Computed properties of Cu2AlGaSTe3 (P1)

Cu2AlGaSTe3 was modelled from Cu2Al2STe3 (C2) by replacing 50% of the Al by Ga in an ordered pattern.

Structure relaxed by r2SCAN in our DFT code. Also run on that structure: the hybrid HSE06 (VASP). Relaxed separately: PBEsol (VASP).

Computing times, on virtual CPUs of a shared AMD EPYC server
Method | k-points | One run
r2SCAN (our DFT code) | 5×5×5 | 2.3 min on 1 CPU
PBEsol (VASP) | 5×5×5 | not given
r2SCAN+D3(BJ)-ATM (our DFT code) | 5×5×5 | 79 s on 1 CPU
HSE06 (VASP) | 3×3×3 | not given
DD-r2SCANH (our DFT code) | 3×3×3 | 1.7 min on 1 CPU
One run is the wall time to compute the 8-atom cell from scratch, at fixed geometry with those k-points, plus any analysis of its bands, orbitals and charges, which differs between methods. One run of DD-r2SCANH (our DFT code) leaves out the run for its permittivity.

Spin-orbit coupling is left out of the properties listed below, though the crystal holds Te. The formation energy's elemental references include the S8 molecule.

The crystal is triclinic (P1). Its primitive cell in extended XYZ format, in Å:
8
Lattice="6.465 -2.9227 0.012 6.4712 2.9364 0.0128 -2.5957 -0.002 5.2482" pbc="T T T"
Ga 7.019 -0.245 2.045
Al 3.363 -0.28 3.226
S 5.163 -1.589 2.637
Cu -0.719 -0.002 4.395
Cu 11.028 0.015 0.883
Te 3.858 1.346 5.253
Te 7.725 1.323 4.025
Te 2.629 1.291 1.253

Al has 1 S at 2.30 and 3 Te at 2.62 to 2.65 Å; Ga has 1 S at 2.37 and 3 Te at 2.61 to 2.65 Å; Cu has 1 S at 2.29 and 3 Te at 2.57 to 2.62 Å.

At 0 K, r2SCAN finds no imaginary vibration at the zone centre.

Property | r2SCAN | HSE06 | PBEsol
Band gap (eV) | 0.97 | 1.66 | 0.67
Formation energy (eV/atom) | −0.472 | n/a | −0.354
Volume per atom (Å³) | 24.89 | n/a | 24.41
Bulk modulus (GPa) | n/a | n/a | 63
Harmonic-mean electron mass (m_e) | 0.258 | n/a | n/a
Harmonic-mean hole mass (m_e) | 0.30 | n/a | 0.24

In r2SCAN the valence edge is mainly Te p and Cu d. LDA in our DFT code disagrees on the harmonic-mean electron mass, giving 0.088 m_e. mBEEF in the program VASP has no result, as its relaxation didn't settle in 14 steps.